Relaxed structures from a DFT study of Al on Ti's site in TiO2 (I41/amd)

They can include metastable forms and reference structures, such as a clean host or a free molecule. Learned potentials proposed many of the starting structures, and made any amorphous part.

A periodic cell (AlO48Ti23, charge -1), relaxed in r2SCAN:
72
Lattice="0 0 9.58 -7.5551 7.5551 0 -9.4438 -1.8888 4.79" pbc="T T T"
Ti -3.708 2.823 1.19
Ti -7.563 6.681 1.203
O -5.666 2.84 1.604
O -9.451 6.612 1.612
O -7.548 2.818 3.19
O -3.753 2.826 3.166
O -11.33 6.587 3.19
O -7.558 6.598 3.199
Ti -5.668 -0.94 3.591
Ti -9.438 2.795 3.62
Ti -5.652 2.835 3.569
Ti -9.446 6.594 3.62
O -5.645 0.947 3.988
O -1.888 0.939 3.995
O -13.215 4.721 3.996
O -9.437 4.696 4.019
O -5.648 4.721 3.995
O -9.439 0.942 4.071
O -9.455 -0.929 5.621
O -5.673 -0.945 5.575
O -13.231 2.836 5.574
O -9.443 2.817 5.624
O -5.672 2.841 5.574
O -9.448 6.611 5.581
Al -9.445 0.943 5.986
Ti -1.906 0.928 5.99
Ti -5.738 0.952 5.984
Ti -13.221 4.721 5.987
Ti -9.436 4.65 5.993
Ti -5.668 4.722 5.986
O -11.317 0.949 6.351
O -7.574 0.949 6.353
O -3.78 0.954 6.396
O -15.109 4.729 6.401
O -11.335 4.731 6.4
O -7.55 4.745 6.402
O -9.443 0.934 7.905
O -5.688 0.94 7.957
O -1.891 0.939 7.983
O -13.219 4.71 7.979
O -9.438 4.718 7.99
O -5.665 4.722 7.978
Ti -11.299 0.936 8.353
Ti -3.792 0.94 8.359
Ti -7.588 0.951 8.354
Ti -15.113 4.727 8.385
Ti -11.33 4.717 8.385
Ti -7.554 4.735 8.407
O -7.549 -0.943 8.786
O -11.315 2.829 8.787
O -7.543 2.837 8.781
O -3.775 2.829 8.778
O -11.334 6.61 8.784
O -7.543 6.633 8.807
O -11.326 0.942 10.359
O -7.58 0.949 10.355
O -3.794 0.938 10.364
O -15.119 4.727 10.37
O -11.34 4.72 10.368
O -7.568 4.724 10.371
Ti -7.571 -0.926 10.778
Ti -11.316 2.813 10.777
Ti -7.538 2.851 10.776
Ti -11.33 6.609 10.778
O -9.447 -0.922 11.197
O -5.671 -0.932 11.188
O -13.219 2.84 11.185
O -9.442 2.828 11.198
O -7.556 -0.943 12.769
O -11.329 2.816 12.77
Ti -9.45 -0.913 13.198
Ti -13.219 2.831 13.17

A periodic cell (AlO48Ti23, charge +1), relaxed in r2SCAN:
72
Lattice="0 0 9.58 -7.5551 7.5551 0 -9.4438 -1.8888 4.79" pbc="T T T"
Ti -3.693 2.837 1.223
Ti -7.552 6.348 1.266
O -5.65 2.792 1.619
O -9.392 6.744 1.599
O -7.548 2.813 3.207
O -3.774 2.791 3.208
O -11.316 6.589 3.175
O -7.548 6.56 3.226
Ti -5.649 -0.955 3.591
Ti -5.656 2.805 3.593
Ti -9.446 2.923 3.598
Ti -9.445 6.66 3.603
O -9.466 0.833 3.713
O -5.705 0.919 4.007
O -1.901 0.949 3.997
O -13.189 4.719 4.014
O -9.422 4.732 3.975
O -5.644 4.695 3.998
O -9.463 0.007 4.953
O -9.433 2.824 5.531
O -5.695 -0.947 5.586
O -13.286 2.833 5.595
O -5.694 2.822 5.59
O -9.494 6.592 5.569
Ti -5.764 0.929 6.004
Ti -1.987 0.947 5.973
Ti -13.224 4.721 5.987
Ti -9.459 4.73 5.996
Ti -5.644 4.677 5.991
Al -9.456 1.235 6.294
O -3.825 0.967 6.378
O -11.333 4.706 6.399
O -7.556 4.739 6.427
O -15.145 4.799 6.389
O -7.605 1.009 6.463
O -11.303 1.063 6.467
O -1.909 0.822 7.916
O -5.669 0.921 7.994
O -13.22 4.693 7.966
O -9.441 4.704 7.977
O -5.675 4.729 7.997
O -9.448 0.966 8.068
Ti -7.544 0.902 8.41
Ti -11.355 0.97 8.438
Ti -3.786 0.954 8.379
Ti -7.546 4.649 8.371
Ti -15.098 4.688 8.385
Ti -11.341 4.727 8.401
O -7.52 -0.975 8.777
O -11.358 2.846 8.833
O -7.521 2.824 8.826
O -3.716 2.83 8.792
O -11.348 6.604 8.795
O -7.555 6.628 8.953
O -11.352 0.94 10.415
O -7.559 0.888 10.399
O -3.742 0.958 10.364
O -7.589 4.627 10.448
O -15.076 4.683 10.359
O -11.27 4.733 10.396
Ti -7.487 -1.021 10.751
Ti -7.516 2.696 10.837
Ti -11.318 2.843 10.81
Ti -11.297 6.629 10.768
O -9.443 -1.027 11.07
O -5.63 -0.927 11.168
O -13.222 2.823 11.206
O -9.441 2.765 11.215
O -7.535 -1.074 12.711
O -11.334 2.871 12.792
Ti -9.439 -1.106 12.932
Ti -13.216 2.83 13.192

A periodic cell (AlO48Ti23, charge +3), relaxed in r2SCAN:
72
Lattice="0 0 9.58 -7.5551 7.5551 0 -9.4438 -1.8888 4.79" pbc="T T T"
Ti -3.726 2.824 1.224
Ti -7.546 6.327 1.279
O -5.662 2.795 1.629
O -9.384 6.776 1.59
O -7.562 2.722 3.234
O -3.765 2.788 3.206
O -11.308 6.606 3.179
O -7.545 6.55 3.229
Ti -5.632 -0.954 3.589
Ti -5.65 2.794 3.603
Ti -9.442 3.022 3.582
Ti -9.435 6.708 3.587
O -9.474 0.825 3.699
O -9.417 4.782 3.938
O -5.668 0.912 4.009
O -1.886 0.972 4.002
O -13.158 4.709 3.999
O -5.676 4.674 3.993
O -9.448 0.14 4.902
O -9.434 2.876 5.511
O -5.721 -0.955 5.587
O -13.283 2.83 5.605
O -5.684 2.807 5.605
O -9.513 6.606 5.566
Ti -5.76 0.907 6.007
Ti -1.998 0.956 5.976
Ti -13.221 4.709 5.993
Ti -5.641 4.665 6.004
Ti -9.457 4.771 6.023
Al -9.461 1.334 6.335
O -3.822 0.94 6.385
O -7.634 0.989 6.43
O -11.289 1.057 6.438
O -11.337 4.718 6.399
O -7.549 4.737 6.431
O -15.145 4.787 6.381
O -1.89 0.919 7.943
O -5.689 0.918 7.985
O -13.222 4.686 7.967
O -9.444 4.698 7.976
O -5.673 4.724 8.005
O -9.449 1.009 8.086
Ti -7.561 0.877 8.427
Ti -11.356 0.982 8.446
Ti -3.809 0.962 8.382
Ti -7.545 4.619 8.373
Ti -15.093 4.671 8.385
Ti -11.348 4.739 8.404
O -7.527 -0.99 8.778
O -7.512 2.801 8.828
O -3.75 2.825 8.795
O -11.365 2.85 8.832
O -11.328 6.614 8.788
O -7.562 6.596 8.94
O -11.326 0.941 10.419
O -7.595 0.866 10.402
O -3.759 0.96 10.37
O -15.037 4.662 10.359
O -11.273 4.738 10.402
O -7.588 4.611 10.458
Ti -7.457 -1.047 10.739
Ti -7.534 2.677 10.828
Ti -11.321 2.843 10.797
Ti -11.283 6.621 10.766
O -9.44 -1.14 11.061
O -5.628 -0.939 11.173
O -13.208 2.81 11.219
O -9.44 2.806 11.21
O -7.548 -1.017 12.735
O -11.316 2.802 12.821
Ti -9.436 -1.202 12.876
Ti -13.229 2.819 13.196

A periodic cell (AlO48Ti23, atomic moments summing to 0.8 μB), relaxed in r2SCAN:
72
Lattice="0 0 9.58 -7.5551 7.5551 0 -9.4438 -1.8888 4.79" pbc="T T T"
Ti -3.714 2.821 1.185
Ti -7.56 6.668 1.207
O -5.663 2.841 1.601
O -9.448 6.63 1.604
O -7.542 2.817 3.197
O -3.74 2.826 3.16
O -11.325 6.581 3.189
O -7.555 6.58 3.201
Ti -5.666 -0.939 3.585
Ti -9.434 2.798 3.607
Ti -5.646 2.837 3.566
Ti -9.441 6.596 3.624
O -5.631 0.945 3.984
O -1.876 0.933 3.989
O -13.21 4.721 3.996
O -9.437 4.687 4.021
O -5.638 4.716 3.996
O -9.438 0.941 4.071
O -5.681 -0.944 5.581
O -13.224 2.836 5.585
O -9.442 2.802 5.646
O -5.679 2.837 5.579
O -9.445 6.607 5.583
O -9.458 -0.911 5.654
Al -9.443 0.944 5.988
Ti -5.731 0.947 5.981
Ti -1.905 0.92 5.989
Ti -9.433 4.65 6
Ti -13.217 4.717 5.989
Ti -5.666 4.714 5.989
O -11.302 0.947 6.322
O -7.588 0.938 6.327
O -3.781 0.947 6.39
O -15.111 4.742 6.391
O -11.332 4.722 6.393
O -7.551 4.728 6.4
O -9.443 0.945 7.902
O -5.7 0.949 7.949
O -1.9 0.95 7.982
O -13.221 4.713 7.974
O -9.44 4.734 7.988
O -5.668 4.74 7.979
Ti -11.29 0.942 8.373
Ti -3.797 0.95 8.351
Ti -7.598 0.959 8.372
Ti -15.111 4.729 8.395
Ti -11.334 4.725 8.39
Ti -7.556 4.749 8.409
O -7.558 -0.943 8.784
O -11.313 2.832 8.784
O -7.548 2.846 8.785
O -3.79 2.832 8.777
O -11.345 6.615 8.785
O -7.547 6.646 8.816
O -11.32 0.94 10.35
O -7.582 0.948 10.35
O -3.781 0.942 10.369
O -15.116 4.725 10.37
O -11.335 4.721 10.371
O -7.57 4.728 10.377
Ti -7.561 -0.934 10.775
Ti -11.316 2.817 10.776
Ti -7.535 2.85 10.774
Ti -11.328 6.609 10.775
O -9.446 -0.928 11.205
O -5.669 -0.927 11.185
O -13.216 2.829 11.185
O -9.439 2.827 11.205
O -7.553 -0.935 12.774
O -11.329 2.814 12.773
Ti -9.45 -0.899 13.177
Ti -13.221 2.838 13.162

A periodic cell (AlO48Ti23, charge +2, atomic moments summing to 0.9 μB), relaxed in r2SCAN:
72
Lattice="0 0 9.58 -7.5551 7.5551 0 -9.4438 -1.8888 4.79" pbc="T T T"
Ti -3.704 2.838 1.231
Ti -7.543 6.322 1.29
O -5.659 2.785 1.635
O -9.378 6.778 1.596
O -7.567 2.737 3.229
O -3.769 2.802 3.208
O -11.31 6.618 3.174
O -7.545 6.559 3.229
Ti -5.634 -0.954 3.601
Ti -5.656 2.797 3.602
Ti -9.444 3.04 3.58
Ti -9.439 6.715 3.594
O -9.454 0.809 3.709
O -5.694 0.916 4.019
O -1.888 0.978 4.01
O -13.177 4.718 4.012
O -5.668 4.682 4.002
O -9.42 4.791 3.964
O -9.464 0.137 4.874
O -9.432 2.86 5.507
O -5.696 -0.949 5.589
O -13.278 2.832 5.605
O -5.7 2.814 5.603
O -9.521 6.613 5.572
Ti -5.777 0.924 6.009
Ti -2.012 0.966 5.981
Ti -13.22 4.72 5.992
Ti -5.638 4.672 6.002
Ti -9.46 4.771 6.023
Al -9.462 1.328 6.346
O -3.831 0.961 6.389
O -11.334 4.711 6.409
O -7.552 4.749 6.438
O -15.148 4.799 6.389
O -11.28 1.036 6.458
O -7.646 0.964 6.451
O -1.888 0.905 7.936
O -5.688 0.929 7.99
O -13.223 4.699 7.97
O -9.439 4.695 7.982
O -5.67 4.721 8.004
O -9.452 1.036 8.094
Ti -7.561 0.888 8.423
Ti -11.358 0.994 8.449
Ti -3.81 0.964 8.387
Ti -7.538 4.618 8.378
Ti -15.091 4.672 8.392
Ti -11.345 4.738 8.408
O -7.529 -0.982 8.785
O -7.508 2.808 8.837
O -3.736 2.831 8.804
O -11.377 2.859 8.843
O -11.331 6.617 8.795
O -7.56 6.592 8.942
O -11.321 0.949 10.425
O -7.6 0.871 10.408
O -3.761 0.962 10.367
O -15.037 4.672 10.361
O -11.269 4.745 10.404
O -7.577 4.609 10.461
Ti -7.457 -1.031 10.744
Ti -7.524 2.68 10.848
Ti -11.317 2.854 10.815
Ti -11.284 6.637 10.772
O -9.445 -1.148 11.042
O -5.629 -0.936 11.179
O -13.211 2.819 11.222
O -9.44 2.818 11.21
O -7.555 -1.023 12.73
O -11.313 2.812 12.812
Ti -9.438 -1.233 12.85
Ti -13.218 2.826 13.201

A periodic cell (AlO48Ti23, charge +3), relaxed in r2SCAN:
72
Lattice="0 0 9.58 -7.5551 7.5551 0 -9.4438 -1.8888 4.79" pbc="T T T"
Ti -3.831 2.847 1.153
Ti -7.512 6.42 1.298
O -5.675 2.876 1.632
O -9.409 6.699 1.59
O -7.576 2.787 3.193
O -3.785 2.852 3.221
O -11.309 6.648 3.176
O -7.525 6.561 3.222
Ti -5.653 -0.953 3.589
Ti -5.726 2.838 3.603
Ti -9.471 2.919 3.573
Ti -9.436 6.653 3.572
O -5.586 0.949 3.966
O -1.736 0.999 3.961
O -13.187 4.735 4.01
O -5.658 4.694 4.049
O -9.447 4.763 3.96
O -9.541 0.94 4.122
O -9.434 6.677 5.542
O -5.787 -0.912 5.588
O -13.177 2.836 5.572
O -5.865 2.777 5.612
O -9.406 2.957 5.563
O -9.194 -0.956 5.764
Ti -5.424 0.937 5.899
Ti -1.794 0.995 5.929
Al -9.756 1.304 5.869
Ti -13.205 4.719 5.994
Ti -5.679 4.666 6.02
Ti -9.442 4.814 5.995
O -8.41 -0.049 6.328
O -3.708 0.981 6.347
O -11.367 0.91 6.389
O -15.08 4.655 6.437
O -11.328 4.8 6.391
O -7.558 4.819 6.434
O -9.198 1.078 7.646
O -5.805 0.932 7.788
O -1.903 0.957 7.971
O -13.2 4.684 7.996
O -9.432 4.816 7.978
O -5.678 4.752 8.008
Ti -11.445 0.964 8.342
Ti -3.73 0.939 8.396
Ti -15.069 4.692 8.415
Ti -11.318 4.735 8.38
Ti -7.566 4.785 8.383
Ti -7.473 0.945 8.571
O -11.195 2.824 8.739
O -7.572 -0.966 8.847
O -7.591 2.848 8.798
O -3.848 2.831 8.78
O -11.377 6.634 8.775
O -7.56 6.732 8.937
O -11.327 0.966 10.335
O -3.817 0.95 10.339
O -7.482 0.936 10.417
O -15.09 4.69 10.418
O -11.318 4.724 10.36
O -7.569 4.678 10.393
Ti -7.479 -1.048 10.806
Ti -11.34 2.839 10.766
Ti -7.578 2.812 10.813
Ti -11.295 6.611 10.776
O -5.643 -0.97 11.191
O -9.412 -0.878 11.213
O -13.234 2.778 11.175
O -9.448 2.819 11.184
O -11.341 2.835 12.747
O -7.544 -0.918 12.79
Ti -9.435 -0.851 13.107
Ti -13.228 2.853 13.166

A periodic cell (AlO48Ti23, charge +1), relaxed in r2SCAN:
72
Lattice="0 0 9.58 -7.5551 7.5551 0 -9.4438 -1.8888 4.79" pbc="T T T"
Ti -3.763 2.826 1.197
Ti -7.473 6.545 1.257
O -5.694 2.857 1.61
O -9.387 6.806 1.592
O -7.578 2.765 3.184
O -3.783 2.828 3.179
O -11.298 6.582 3.153
O -7.53 6.57 3.224
Ti -5.628 -0.982 3.56
Ti -9.463 2.849 3.604
Ti -5.695 2.804 3.58
Ti -9.414 6.641 3.602
O -5.615 0.919 3.958
O -1.838 0.966 4.002
O -13.231 4.708 3.983
O -9.433 4.725 4.004
O -5.653 4.687 4.031
O -9.604 0.959 4.086
O -5.596 -0.993 5.546
O -13.195 2.816 5.563
O -5.859 2.773 5.592
O -9.385 2.853 5.614
O -9.461 6.637 5.574
O -8.882 -0.673 5.797
Ti -5.603 0.862 5.925
Ti -1.871 0.947 5.988
Al -9.6 1.099 5.987
Ti -13.183 4.682 5.986
Ti -9.439 4.707 5.989
Ti -5.694 4.651 6.003
O -7.834 0.384 6.162
O -11.352 0.888 6.362
O -3.812 0.965 6.351
O -15.062 4.651 6.43
O -11.316 4.699 6.411
O -7.566 4.799 6.437
O -5.845 0.965 7.813
O -9.456 1.094 7.89
O -1.941 0.951 7.969
O -13.208 4.722 7.991
O -9.439 4.793 8.001
O -5.693 4.769 7.997
Ti -7.673 0.909 8.428
Ti -11.348 0.965 8.371
Ti -3.806 0.961 8.356
Ti -15.071 4.684 8.415
Ti -11.325 4.737 8.402
Ti -7.571 4.756 8.406
O -7.594 -0.966 8.805
O -3.846 2.826 8.762
O -11.353 2.851 8.798
O -7.568 2.885 8.797
O -11.386 6.637 8.768
O -7.574 6.779 8.945
O -7.596 0.939 10.331
O -3.857 0.955 10.33
O -11.326 0.952 10.361
O -15.104 4.702 10.397
O -11.282 4.749 10.381
O -7.581 4.755 10.42
Ti -7.5 -1.004 10.779
Ti -11.336 2.836 10.777
Ti -7.56 2.814 10.774
Ti -11.266 6.638 10.763
O -9.44 -0.908 11.228
O -5.65 -0.948 11.16
O -13.249 2.777 11.173
O -9.451 2.831 11.194
O -7.536 -0.899 12.755
O -11.352 2.862 12.755
Ti -9.405 -0.825 13.137
Ti -13.236 2.824 13.155

A periodic cell (AlO96Ti47, charge -1), relaxed in r2SCAN:
144
Lattice="0 -7.5551 9.58 0 7.5551 9.58 -11.3326 -7.5551 0" pbc="T T T"
O -3.782 -2.834 0.789
Ti -11.33 -8.44 1.197
Ti -7.622 -4.722 1.195
O -5.673 -4.721 1.604
O -1.893 -0.949 1.61
O -11.329 -8.503 3.193
O -7.576 -4.724 3.174
O -3.782 -4.724 3.189
O -3.776 -0.953 3.187
Ti -9.444 -8.5 3.595
Ti -9.482 -4.72 3.557
Ti -5.685 -4.721 3.569
Ti -5.664 -0.944 3.59
Ti -1.884 -0.946 3.594
O -9.445 -6.614 3.998
O -5.673 -6.61 3.993
O -5.673 -2.834 3.993
O -1.882 -2.836 4.002
O -1.879 0.941 3.997
O -9.454 -8.501 5.586
O -9.477 -4.722 5.568
O -5.676 -4.722 5.573
O -1.896 -4.722 5.582
O -5.67 -0.944 5.579
O -1.885 -0.946 5.585
O -1.864 2.833 5.568
Ti -9.452 -10.39 5.994
Ti -9.454 -6.606 5.984
Ti -5.669 -6.608 5.983
Ti -9.454 -2.84 5.984
Ti -5.669 -2.838 5.983
Ti -1.885 -2.836 5.994
Ti -1.881 0.949 5.984
O -7.562 -6.602 6.391
O -3.78 -6.609 6.39
O -0.003 -2.854 6.411
O -7.562 -2.837 6.391
O -3.781 -2.831 6.389
O -0.002 0.936 6.402
O -3.775 0.952 6.391
O -0.002 4.734 6.402
O -9.443 -10.395 7.98
O -9.446 -6.616 7.979
O -5.671 -6.612 7.97
O -1.893 -6.61 7.98
O -9.447 -2.834 7.978
O -5.671 -2.836 7.97
O -1.894 -2.839 7.979
O -5.664 0.942 7.97
O -1.888 0.939 7.978
O -1.889 4.72 7.979
Ti -7.557 -10.389 8.381
Ti -7.561 -6.609 8.381
Ti -3.781 -6.609 8.381
Ti -0.004 -6.575 8.422
Ti -0.003 -2.87 8.422
Ti -7.561 -2.834 8.381
Ti -3.781 -2.834 8.38
Ti -7.556 0.946 8.381
Ti -3.777 0.946 8.382
Ti -0.002 0.932 8.409
Ti -0.003 4.733 8.408
O -7.551 -8.498 8.785
O -3.776 -8.502 8.785
O -11.33 -4.723 8.785
O -7.552 -4.723 8.789
O -3.777 -4.722 8.78
O 0 -0.964 8.801
O -11.33 -0.926 8.799
O -7.552 -0.948 8.785
O -3.776 -0.942 8.786
O -3.776 2.832 8.79
O 0.001 -4.722 8.863
O -7.554 -10.382 10.364
O -7.555 -6.61 10.369
O -3.784 -6.617 10.364
O 0 -6.592 10.411
O -0.001 -2.853 10.412
O -7.554 -2.834 10.369
O -3.784 -2.827 10.363
O -7.553 0.937 10.363
O -3.783 0.945 10.369
O -0.002 0.942 10.368
O -0.001 4.723 10.367
Ti -11.33 -8.56 10.778
Ti -7.554 -8.5 10.776
Ti -3.773 -8.501 10.776
Ti -11.33 -4.723 10.769
Ti -7.534 -4.723 10.785
Ti -3.709 -4.724 10.774
Al 0 -4.723 10.776
Ti -7.554 -0.945 10.777
Ti -3.773 -0.946 10.777
Ti -3.794 2.832 10.785
O -9.467 -12.276 11.145
O -1.865 -4.721 11.145
O -9.436 -8.49 11.19
O -5.664 -8.498 11.184
O -9.437 -4.719 11.188
O -5.657 -4.72 11.185
O -9.435 -0.949 11.192
O -5.665 -0.943 11.186
O -1.893 -0.937 11.192
O -1.893 2.834 11.187
O 0.001 -4.724 12.693
O -11.331 -8.5 12.774
O -7.551 -8.497 12.767
O -11.33 -4.724 12.765
O -7.547 -4.724 12.769
O -3.754 -4.723 12.754
O -7.551 -0.952 12.768
O -3.776 -0.942 12.768
Ti -1.85 -4.723 13.137
Ti -9.445 -8.497 13.174
Ti -9.441 -4.722 13.168
Ti -5.646 -4.722 13.151
Ti -5.664 -0.944 13.17
Ti -1.885 -0.943 13.175
Ti -1.889 2.833 13.168
O -9.446 -10.385 13.577
O -9.441 -6.609 13.582
O -5.651 -6.61 13.574
O -9.441 -2.836 13.583
O -5.652 -2.834 13.574
O -1.88 -2.831 13.578
O -1.883 0.946 13.583
O -9.454 -8.499 15.165
O -9.444 -4.722 15.163
O -5.664 -4.722 15.154
O -5.67 -0.944 15.159
O -1.886 -0.943 15.166
Ti -9.451 -6.61 15.574
Ti -5.666 -6.608 15.563
Ti -5.667 -2.837 15.564
Ti -1.881 -2.839 15.564
Ti -1.883 0.944 15.574
O -7.556 -6.609 15.97
O -7.557 -2.831 15.971
O -3.775 -2.837 15.971
O -0.001 0.968 15.991
O -9.442 -6.609 17.559
O -5.664 -2.837 17.551
Ti -3.776 -2.835 17.962
O -7.552 -4.723 18.36

A periodic cell (AlO96Ti47, charge +1), relaxed in r2SCAN:
144
Lattice="0 -7.5551 9.58 0 7.5551 9.58 -11.3326 -7.5551 0" pbc="T T T"
O -3.729 -2.821 0.815
Ti -7.639 -4.714 1.217
O -5.687 -4.71 1.602
O -1.844 -0.823 1.613
O -7.562 -4.747 3.199
O -3.788 -4.722 3.189
O -3.764 -0.961 3.186
O -0.001 -0.99 3.239
Ti -9.435 -8.501 3.632
Ti -9.427 -4.737 3.647
Ti -5.677 -4.726 3.581
Ti -5.662 -0.955 3.596
Ti -1.899 -0.938 3.627
O -9.44 -6.617 4.038
O -5.671 -6.62 3.996
O -5.67 -2.84 4.001
O -1.892 -2.84 3.991
O -1.892 0.939 4.038
O -9.451 -8.516 5.598
O -9.455 -4.723 5.639
O -5.7 -4.726 5.576
O -1.901 -4.737 5.571
O -5.661 -0.954 5.583
O -1.888 -0.959 5.599
O -1.884 2.833 5.639
Ti -9.431 -10.422 5.987
Ti -9.438 -6.627 6.016
Ti -5.692 -6.614 5.976
Ti -1.898 -2.852 5.984
Ti -9.427 -2.837 6.008
Ti -5.668 -2.846 5.989
Ti -5.646 0.941 5.976
Ti -1.898 0.938 6.015
O -7.562 -6.624 6.411
O -3.809 -6.595 6.37
O -3.785 -2.86 6.392
O -0.003 -2.886 6.387
O -7.559 -2.832 6.422
O -3.774 0.931 6.41
O -0.002 0.93 6.412
O -0.002 4.759 6.441
O -1.906 -6.725 7.9
O -9.444 -10.368 7.964
O -9.444 -6.61 8
O -5.663 -6.592 7.98
O -9.454 -2.795 8.014
O -5.665 -2.849 7.987
O -1.891 -2.804 7.967
O -1.892 0.946 8.001
O -5.673 0.963 7.98
O -1.882 4.761 8.013
Ti -7.556 -10.392 8.387
Ti -7.546 -6.606 8.405
Ti -3.784 -6.603 8.381
Ti -7.548 -2.825 8.408
Ti -3.78 -2.839 8.384
Ti -0.004 -2.749 8.354
Ti -3.791 0.948 8.404
Ti -7.553 0.953 8.38
Ti -0.003 0.963 8.365
Ti -0.002 4.692 8.38
O -0.008 -4.832 8.497
O -7.546 -8.498 8.789
O -3.809 -8.494 8.804
O -7.555 -4.714 8.803
O -3.704 -4.726 8.788
O -7.527 -0.937 8.804
O -3.791 -0.943 8.789
O 0.001 -0.943 8.763
O -3.78 2.84 8.802
O -0.001 2.835 8.81
O -0.001 6.642 8.965
O -0.006 -5.655 9.728
O -11.331 -10.421 10.297
O -7.546 -10.389 10.367
O -7.547 -6.612 10.382
O -3.75 -6.594 10.37
O -7.605 -2.82 10.396
O -3.794 -2.835 10.367
O -3.788 0.943 10.382
O -0.002 0.893 10.371
O -7.585 0.961 10.371
O -0.002 4.633 10.449
Ti -7.54 -8.503 10.773
Ti -3.765 -8.48 10.782
Ti -7.521 -4.717 10.787
Ti -3.694 -4.712 10.797
Ti -0.005 -0.992 10.793
Ti -7.57 -0.924 10.782
Ti -3.796 -0.949 10.77
Ti 0 2.705 10.835
Ti -3.811 2.836 10.787
Ti 0.001 6.355 10.87
Al -0.001 -4.445 11.086
O -9.443 -8.53 11.176
O -5.649 -8.489 11.182
O -9.442 -4.758 11.19
O -5.647 -4.71 11.182
O -1.892 -0.979 11.172
O -5.686 -0.934 11.182
O -9.489 -0.827 11.192
O -1.892 2.797 11.19
O -9.484 -12.2 11.26
O -1.85 -4.638 11.259
O -7.545 -8.521 12.758
O -3.771 -4.75 12.779
O -7.544 -4.722 12.77
O -7.57 -0.959 12.767
O -3.788 -0.964 12.756
O -0.002 -0.998 12.752
O 0 2.791 12.781
O -0.001 -4.704 12.859
Ti -9.428 -8.528 13.158
Ti -9.427 -4.727 13.16
Ti -5.658 -4.726 13.161
Ti -1.908 -4.729 13.228
Ti -5.672 -0.954 13.175
Ti -1.908 -0.967 13.163
Ti -1.907 2.831 13.163
O -9.416 -6.631 13.541
O -1.916 0.926 13.54
O -9.421 -10.396 13.613
O -5.662 -6.62 13.576
O -9.439 -2.844 13.568
O -5.66 -2.84 13.581
O -1.913 -2.841 13.613
O -9.414 -8.511 15.146
O -1.923 -0.955 15.145
O -9.434 -4.737 15.15
O -5.64 -4.726 15.157
O -5.676 -0.953 15.161
Ti -9.376 -6.634 15.508
Ti -1.963 0.933 15.513
Ti -5.665 -2.845 15.568
Ti -1.907 -2.828 15.59
O -0.001 0.881 15.837
O -7.529 -6.596 15.952
O -7.55 -2.855 15.971
O -3.778 -2.831 16.002
O -9.431 -6.72 17.483
O -5.671 -2.85 17.567
Ti 0.001 0.785 17.707
Ti -3.791 -2.826 17.988
O -7.626 -4.726 18.369
